Relaxed structures: Cd8Se5Te3

In Cd8Se5Te3, one Te atom in 9 (site 1 of 3) was replaced by As or Br. All runs used one cell of 48 atoms, in which the atoms and the lattice relaxed.

Cd8Se5Te3 (P3m1), relaxed in r2SCAN+SOC:
{"group": "P3m1", "cell": {"a": 4.451, "c": 29.063}, "sites": [["Cd", "1a", 0, 0, 0.1162], ["Cd", "1a", 0, 0, 0.3861], ["Cd", "1a", 0, 0, 0.6238], ["Cd", "1a", 0, 0, 0.8782], ["Cd", "1c", "2/3", "1/3", 0.2514], ["Cd", "1c", "2/3", "1/3", 0.5048], ["Cd", "1c", "2/3", "1/3", 0.7431], ["Cd", "1c", "2/3", "1/3", 0.997], ["Se", "1a", 0, 0, 0.4774], ["Se", "1a", 0, 0, 0.7155], ["Se", "1a", 0, 0, 0.9696], ["Se", "1c", "2/3", "1/3", 0.0886], ["Se", "1c", "2/3", "1/3", 0.5965], ["Te", "1a", 0, 0, 0.214], ["Te", "1c", "2/3", "1/3", 0.3487], ["Te", "1c", "2/3", "1/3", 0.8408]]}

Br substituting for Te (site 1 of 3) in Cd8Se5Te3 (P3m1), 1 in 9, relaxed in r2SCAN:
{"group": "P31m", "cell": {"a": 7.729, "c": 29.071}, "sites": [["Br", "1a", 0, 0, 0.7848], ["Cd", "1a", 0, 0, 0.121], ["Cd", "1a", 0, 0, 0.3756], ["Cd", "1a", 0, 0, 0.6112], ["Cd", "1a", 0, 0, 0.8962], ["Cd", "2b", "1/3", "2/3", 0.1219], ["Cd", "2b", "1/3", "2/3", 0.3752], ["Cd", "2b", "1/3", "2/3", 0.6136], ["Cd", "2b", "1/3", "2/3", 0.8868], ["Cd", "3c", 0, 0.3329, 0.2567], ["Cd", "3c", 0, 0.3349, 0.0047], ["Cd", "3c", 0, 0.335, 0.4942], ["Cd", "3c", 0, 0.3403, 0.7474], ["Se", "1a", 0, 0, 0.0288], ["Se", "1a", 0, 0, 0.2839], ["Se", "1a", 0, 0, 0.5213], ["Se", "2b", "1/3", "2/3", 0.0298], ["Se", "2b", "1/3", "2/3", 0.2835], ["Se", "2b", "1/3", "2/3", 0.523], ["Se", "3c", 0, 0.3338, 0.403], ["Se", "3c", 0, 0.3351, 0.9109], ["Te", "2b", "1/3", "2/3", 0.7871], ["Te", "3c", 0, 0.3301, 0.6514], ["Te", "3c", 0, 0.3326, 0.1583]]}

Br substituting for Te (site 1 of 3) in Cd8Se5Te3 (P3m1), 1 in 9, relaxed in PBEsol:
{"group": "P31m", "cell": {"a": 7.659, "c": 28.767}, "sites": [["Br", "1a", 0, 0, 0.785], ["Cd", "1a", 0, 0, 0.1213], ["Cd", "1a", 0, 0, 0.376], ["Cd", "1a", 0, 0, 0.6111], ["Cd", "1a", 0, 0, 0.8954], ["Cd", "2b", "1/3", "2/3", 0.1219], ["Cd", "2b", "1/3", "2/3", 0.3756], ["Cd", "2b", "1/3", "2/3", 0.6138], ["Cd", "2b", "1/3", "2/3", 0.8862], ["Cd", "3c", 0, 0.333, 0.2568], ["Cd", "3c", 0, 0.3346, 0.0047], ["Cd", "3c", 0, 0.3352, 0.4945], ["Cd", "3c", 0, 0.3386, 0.7474], ["Se", "1a", 0, 0, 0.0289], ["Se", "1a", 0, 0, 0.284], ["Se", "1a", 0, 0, 0.5211], ["Se", "2b", "1/3", "2/3", 0.0297], ["Se", "2b", "1/3", "2/3", 0.2836], ["Se", "2b", "1/3", "2/3", 0.5231], ["Se", "3c", 0, 0.3338, 0.403], ["Se", "3c", 0, 0.3354, 0.9107], ["Te", "2b", "1/3", "2/3", 0.7869], ["Te", "3c", 0, 0.3298, 0.6514], ["Te", "3c", 0, 0.3328, 0.1584]]}

Br substituting for Te (site 1 of 3) in Cd8Se5Te3 (P3m1), 1 in 9, relaxed in r2SCAN+SOC:
{"group": "P31m", "cell": {"a": 7.727, "c": 29.073}, "sites": [["Br", "1a", 0, 0, 0.7848], ["Cd", "1a", 0, 0, 0.121], ["Cd", "1a", 0, 0, 0.3756], ["Cd", "1a", 0, 0, 0.6112], ["Cd", "1a", 0, 0, 0.8963], ["Cd", "2b", "1/3", "2/3", 0.1218], ["Cd", "2b", "1/3", "2/3", 0.3752], ["Cd", "2b", "1/3", "2/3", 0.6135], ["Cd", "2b", "1/3", "2/3", 0.8867], ["Cd", "3c", 0, 0.333, 0.2567], ["Cd", "3c", 0, 0.3348, 0.0047], ["Cd", "3c", 0, 0.335, 0.4942], ["Cd", "3c", 0, 0.3401, 0.7474], ["Se", "1a", 0, 0, 0.0289], ["Se", "1a", 0, 0, 0.2839], ["Se", "1a", 0, 0, 0.5213], ["Se", "2b", "1/3", "2/3", 0.0298], ["Se", "2b", "1/3", "2/3", 0.2836], ["Se", "2b", "1/3", "2/3", 0.523], ["Se", "3c", 0, 0.3338, 0.403], ["Se", "3c", 0, 0.3352, 0.9109], ["Te", "2b", "1/3", "2/3", 0.7871], ["Te", "3c", 0, 0.3301, 0.6514], ["Te", "3c", 0, 0.3327, 0.1584]]}
